Relaxed structures: SnSi4C5

One point defect at a time was put into SnSi4C5: C vacancy (next to 3 Si and 1 Sn); Si vacancy; Sn-on-Si antisite. The perfect cell has 30 atoms. Its lattice was held, and the atoms relaxed.

A neutral C vacancy (next to 3 Si and 1 Sn) in SnSi4C5 (I-4), 30-atom cell, relaxed in PBEsol (VASP):
29
Lattice="-7.0814 0 0 0 7.0814 0 -3.5407 3.5407 -6.7419" pbc="T T T"
C -10.58 10.577 -6.725
C -9.122 6.331 -6.571
C -5.09 7.93 -6.614
Sn -6.9 3.592 -5.827
Si -5.838 6.492 -5.684
Si -9.928 4.912 -5.624
Si -8.467 7.812 -5.6
Si -4.238 9.242 -5.567
C -4.411 5.526 -4.714
C -2.76 8.617 -4.607
C -8.55 4.301 -4.449
C -7.105 7.13 -4.431
C -5.564 2.737 -4.324
Si -2.131 2.83 -3.398
Si -4.944 4.239 -3.402
Si -7.764 5.669 -3.406
Sn -3.58 7.068 -3.393
Si -6.393 8.477 -3.275
C -6.292 5.084 -2.382
C -7.94 1.962 -2.266
C -3.518 3.557 -2.285
C -2.008 6.217 -2.198
C -5.021 7.899 -2.024
Sn -7.104 3.555 -1.102
Si -2.846 4.908 -1.14
Si -5.668 6.367 -1.119
Si -1.384 7.579 -1.097
Si -4.198 2.294 -0.998
C -4.317 5.504 -0.142
